Relaxed structures: Ca4BiTe2I

In Ca4BiTe2I, one Bi atom in 4 was replaced by Si, Ge or Sn. All runs used one cell of 32 atoms, in which the atoms and the lattice relaxed.

Si substituting for Bi in Ca4BiTe2I (I4/mmm), 1 in 4, spin-polarized, relaxed in r2SCAN:
{"group": "I4/mmm", "cell": {"a": 9.036, "c": 26.002}, "sites": [["Bi", "2b", 0, 0, 0.5], ["Bi", "4d", 0, 0.5, 0.25], ["Ca", "4e", 0, 0, 0.113], ["Ca", "4e", 0, 0, 0.3822], ["Ca", "8f", 0.25, 0.25, 0.25], ["Ca", "8g", 0, 0.5, 0.1319], ["Ca", "8h", 0.2435, 0.2435, 0], ["I", "4c", 0, 0.5, 0], ["I", "4e", 0, 0, 0.2499], ["Si", "2a", 0, 0, 0], ["Te", "16m", 0.2494, 0.2494, 0.1245]]}

Si substituting for Bi in Ca4BiTe2I (I4/mmm), 1 in 4, spin-polarized, relaxed in PBEsol (doubtful):
{"group": "I4/mmm", "cell": {"a": 8.913, "c": 25.558}, "sites": [["Bi", "2b", 0, 0, 0.5], ["Bi", "4d", 0, 0.5, 0.25], ["Ca", "4e", 0, 0, 0.1136], ["Ca", "4e", 0, 0, 0.3805], ["Ca", "8f", 0.25, 0.25, 0.25], ["Ca", "8g", 0, 0.5, 0.1307], ["Ca", "8h", 0.2401, 0.2401, 0], ["I", "4c", 0, 0.5, 0], ["I", "4e", 0, 0, 0.2486], ["Si", "2a", 0, 0, 0], ["Te", "16m", 0.2497, 0.2497, 0.1248]]}

Ge substituting for Bi in Ca4BiTe2I (I4/mmm), 1 in 4, spin-polarized, relaxed in r2SCAN:
{"group": "I4/mmm", "cell": {"a": 9.037, "c": 26.002}, "sites": [["Bi", "2b", 0, 0, 0.5], ["Bi", "4d", 0, 0.5, 0.25], ["Ca", "4e", 0, 0, 0.1132], ["Ca", "4e", 0, 0, 0.3822], ["Ca", "8f", 0.25, 0.25, 0.25], ["Ca", "8g", 0, 0.5, 0.1319], ["Ca", "8h", 0.2439, 0.2439, 0], ["Ge", "2a", 0, 0, 0], ["I", "4c", 0, 0.5, 0], ["I", "4e", 0, 0, 0.2498], ["Te", "16m", 0.2494, 0.2494, 0.1246]]}

Ge substituting for Bi in Ca4BiTe2I (I4/mmm), 1 in 4, spin-polarized, relaxed in PBEsol (doubtful):
{"group": "I4/mmm", "cell": {"a": 8.918, "c": 25.544}, "sites": [["Bi", "2b", 0, 0, 0.5], ["Bi", "4d", 0, 0.5, 0.25], ["Ca", "4e", 0, 0, 0.114], ["Ca", "4e", 0, 0, 0.3804], ["Ca", "8f", 0.25, 0.25, 0.25], ["Ca", "8g", 0, 0.5, 0.1306], ["Ca", "8h", 0.2409, 0.2409, 0], ["Ge", "2a", 0, 0, 0], ["I", "4c", 0, 0.5, 0], ["I", "4e", 0, 0, 0.2487], ["Te", "16m", 0.2497, 0.2497, 0.1247]]}

Sn substituting for Bi in Ca4BiTe2I (I4/mmm), 1 in 4, spin-polarized, relaxed in r2SCAN:
{"group": "I4/mmm", "cell": {"a": 9.074, "c": 26.076}, "sites": [["Bi", "2b", 0, 0, 0.5], ["Bi", "4d", 0, 0.5, 0.25], ["Ca", "4e", 0, 0, 0.1183], ["Ca", "4e", 0, 0, 0.3818], ["Ca", "8f", 0.25, 0.25, 0.25], ["Ca", "8g", 0, 0.5, 0.1322], ["Ca", "8h", 0.2496, 0.2496, 0.5], ["I", "4c", 0, 0.5, 0], ["I", "4e", 0, 0, 0.2497], ["Sn", "2a", 0, 0, 0], ["Te", "16m", 0.2496, 0.2496, 0.3751]]}

Sn substituting for Bi in Ca4BiTe2I (I4/mmm), 1 in 4, spin-polarized, relaxed in PBEsol (doubtful):
{"group": "I4/mmm", "cell": {"a": 8.953, "c": 25.606}, "sites": [["Bi", "2b", 0, 0, 0.5], ["Bi", "4d", 0, 0.5, 0.25], ["Ca", "4e", 0, 0, 0.119], ["Ca", "4e", 0, 0, 0.3802], ["Ca", "8f", 0.25, 0.25, 0.25], ["Ca", "8g", 0, 0.5, 0.1308], ["Ca", "8h", 0.2484, 0.2484, 0], ["I", "4c", 0, 0.5, 0], ["I", "4e", 0, 0, 0.2494], ["Sn", "2a", 0, 0, 0], ["Te", "16m", 0.2498, 0.2498, 0.3749]]}
